Relaxed structures: V4CrMn

In V4CrMn, every Mn atom was replaced by Fe or Ni. Each began in the structure of V4CrMn, and the atoms and the lattice relaxed within its symmetry.

V4CrMn (P4/mmm), relaxed in optB86b-vdW (VASP):
{"group": "P4/mmm", "cell": {"a": 2.886, "c": 8.809}, "sites": [["Cr", "1a", 0, 0, 0], ["Mn", "1d", 0.5, 0.5, 0.5], ["V", "2g", 0, 0, 0.3403], ["V", "2h", 0.5, 0.5, 0.1619]]}

V4CrMn (P4/mmm), relaxed in SCAN+rVV10 (VASP):
{"group": "P4/mmm", "cell": {"a": 2.874, "c": 8.84}, "sites": [["Cr", "1a", 0, 0, 0], ["Mn", "1d", 0.5, 0.5, 0.5], ["V", "2g", 0, 0, 0.3411], ["V", "2h", 0.5, 0.5, 0.1602]]}

V4CrMn (P4/mmm), relaxed in HSE06 (our DFT code):
{"group": "P4/mmm", "cell": {"a": 2.868, "c": 8.85}, "sites": [["Cr", "1a", 0, 0, 0], ["Mn", "1d", 0.5, 0.5, 0.5], ["V", "2g", 0, 0, 0.343], ["V", "2h", 0.5, 0.5, 0.159]]}

V4CrMn (P4/mmm), relaxed in HSEsol (our DFT code):
{"group": "P4/mmm", "cell": {"a": 2.845, "c": 8.773}, "sites": [["Cr", "1a", 0, 0, 0], ["Mn", "1d", 0.5, 0.5, 0.5], ["V", "2g", 0, 0, 0.3428], ["V", "2h", 0.5, 0.5, 0.1593]]}

V4CrFe (P4/mmm), relaxed in PBEsol (our DFT code):
{"group": "P4/mmm", "cell": {"a": 2.874, "c": 8.718}, "sites": [["Cr", "1a", 0, 0, 0], ["Fe", "1d", 0.5, 0.5, 0.5], ["V", "2g", 0, 0, 0.3378], ["V", "2h", 0.5, 0.5, 0.1634]]}

V4CrFe (P4/mmm), relaxed in SCAN+rVV10 (VASP):
{"group": "P4/mmm", "cell": {"a": 2.871, "c": 8.799}, "sites": [["Cr", "1a", 0, 0, 0], ["Fe", "1d", 0.5, 0.5, 0.5], ["V", "2g", 0, 0, 0.3388], ["V", "2h", 0.5, 0.5, 0.1617]]}

V4CrFe (P4/mmm), relaxed in HSE06 (our DFT code):
{"group": "P4/mmm", "cell": {"a": 2.865, "c": 8.812}, "sites": [["Cr", "1a", 0, 0, 0], ["Fe", "1d", 0.5, 0.5, 0.5], ["V", "2g", 0, 0, 0.3388], ["V", "2h", 0.5, 0.5, 0.1609]]}

V4CrFe (P4/mmm), relaxed in HSEsol (our DFT code):
{"group": "P4/mmm", "cell": {"a": 2.843, "c": 8.725}, "sites": [["Cr", "1a", 0, 0, 0], ["Fe", "1d", 0.5, 0.5, 0.5], ["V", "2g", 0, 0, 0.3387], ["V", "2h", 0.5, 0.5, 0.1611]]}

V4CrNi (P4/mmm), relaxed in r2SCAN (our DFT code):
{"group": "P4/mmm", "cell": {"a": 2.932, "c": 8.671}, "sites": [["Cr", "1a", 0, 0, 0], ["Ni", "1d", 0.5, 0.5, 0.5], ["V", "2g", 0, 0, 0.3343], ["V", "2h", 0.5, 0.5, 0.1648]]}

V4CrNi (P4/mmm), relaxed in PBEsol (our DFT code):
{"group": "P4/mmm", "cell": {"a": 2.919, "c": 8.591}, "sites": [["Cr", "1a", 0, 0, 0], ["Ni", "1d", 0.5, 0.5, 0.5], ["V", "2g", 0, 0, 0.3335], ["V", "2h", 0.5, 0.5, 0.1655]]}

V4CrNi (P4/mmm), relaxed in optB86b-vdW (VASP):
{"group": "P4/mmm", "cell": {"a": 2.931, "c": 8.64}, "sites": [["Cr", "1a", 0, 0, 0], ["Ni", "1d", 0.5, 0.5, 0.5], ["V", "2g", 0, 0, 0.333], ["V", "2h", 0.5, 0.5, 0.1653]]}

V4CrNi (P4/mmm), relaxed in r2SCAN+rVV10 (our DFT code):
{"group": "P4/mmm", "cell": {"a": 2.925, "c": 8.645}, "sites": [["Cr", "1a", 0, 0, 0], ["Ni", "1d", 0.5, 0.5, 0.5], ["V", "2g", 0, 0, 0.3345], ["V", "2h", 0.5, 0.5, 0.1649]]}

V4CrNi (P4/mmm), relaxed in SCAN+rVV10 (VASP):
{"group": "P4/mmm", "cell": {"a": 2.921, "c": 8.604}, "sites": [["Cr", "1a", 0, 0, 0], ["Ni", "1d", 0.5, 0.5, 0.5], ["V", "2g", 0, 0, 0.3351], ["V", "2h", 0.5, 0.5, 0.1645]]}

V4CrNi (P4/mmm), relaxed in HSE06 (our DFT code):
{"group": "P4/mmm", "cell": {"a": 2.915, "c": 8.64}, "sites": [["Cr", "1a", 0, 0, 0], ["Ni", "1d", 0.5, 0.5, 0.5], ["V", "2g", 0, 0, 0.332], ["V", "2h", 0.5, 0.5, 0.164]]}

V4CrNi (P4/mmm), relaxed in HSEsol (our DFT code):
{"group": "P4/mmm", "cell": {"a": 2.894, "c": 8.544}, "sites": [["Cr", "1a", 0, 0, 0], ["Ni", "1d", 0.5, 0.5, 0.5], ["V", "2g", 0, 0, 0.332], ["V", "2h", 0.5, 0.5, 0.1645]]}

V4CrNi (P4/mmm), relaxed in LDA (SIESTA):
{"group": "P4/mmm", "cell": {"a": 2.894, "c": 8.496}, "sites": [["Cr", "1a", 0, 0, 0], ["Ni", "1d", 0.5, 0.5, 0.5], ["V", "2g", 0, 0, 0.3339], ["V", "2h", 0.5, 0.5, 0.1659]]}
